Ta4P4TeSe3 (C2)

Ta4P4TeSe3 was modelled from NbPSe (Immm) by replacing Nb by Ta, then replacing 25% of the Se by Te in an ordered pattern.

We optimised the atoms and lattice with plane-wave r2SCAN, keeping the symmetry. For comparison we relaxed it with the hybrid HSE06 and PBEsol.

Computing times, on virtual CPUs of a shared AMD EPYC server
Method | k-points | One run
r2SCAN | 6×6×6 | 3.2 min on 1 CPU
PBEsol | 6×6×6 | 1.9 min on 1 CPU
HSE06 | 6×6×6 | 3.9 min on 8 CPUs
One run is the wall time to compute the 12-atom cell from scratch, at fixed geometry with those k-points, plus any analysis of its bands, orbitals and charges, which differs between methods.

The formation energy's elemental references include orthorhombic P. HSE06 tends to make a metal's bands too wide and its moments too large, so a GGA is often nearer to measurement. The density of states is a broadened average over interpolated bands, and can be 20% or more from the value at the Fermi level itself.

The crystal is monoclinic (C2). Its primitive cell in fractional coordinates:
a, b, c = 6.104, 6.098, 6.926 Å; α, β, γ = 98.59°, 116.15°, 70.19°
P 0.1229 0.1262 0.9976
P 0.6244 0.6208 0.0022
P 0.3746 0.3738 0.9976
P 0.8778 0.8792 0.0022
Te 0.959 0.25 0.4181
Se 0.4624 0.75 0.4248
Se 0.5372 0.25 0.5744
Se 0.0385 0.75 0.5771
Ta 0.8764 0.5033 0.7717
Ta 0.3954 0.9967 0.7717
Ta 0.6077 0.99 0.2313
Ta 0.1237 0.51 0.2313

Formation energy (eV/atom): r2SCAN gives −0.665, HSE06 gives −0.709, PBEsol gives −0.673
Volume per atom (Å³): r2SCAN gives 18.15, HSE06 gives 17.74, PBEsol gives 17.52
Bulk modulus (GPa): PBEsol gives 135
Density of states within 0.4 eV of E_F (states/eV per atom): r2SCAN gives 0.37, HSE06 gives 0.28, PBEsol gives 0.44
Shear modulus (GPa): PBEsol gives 77
Debye temperature from elasticity (K): PBEsol gives 362

It has no band gap in r2SCAN. It has none in HSE06 either.

At 0 K, r2SCAN finds no imaginary vibration at the zone centre. Its r2SCAN energy of mixing from TaPSe and TaPTe in the Immm structure is +20 meV/atom.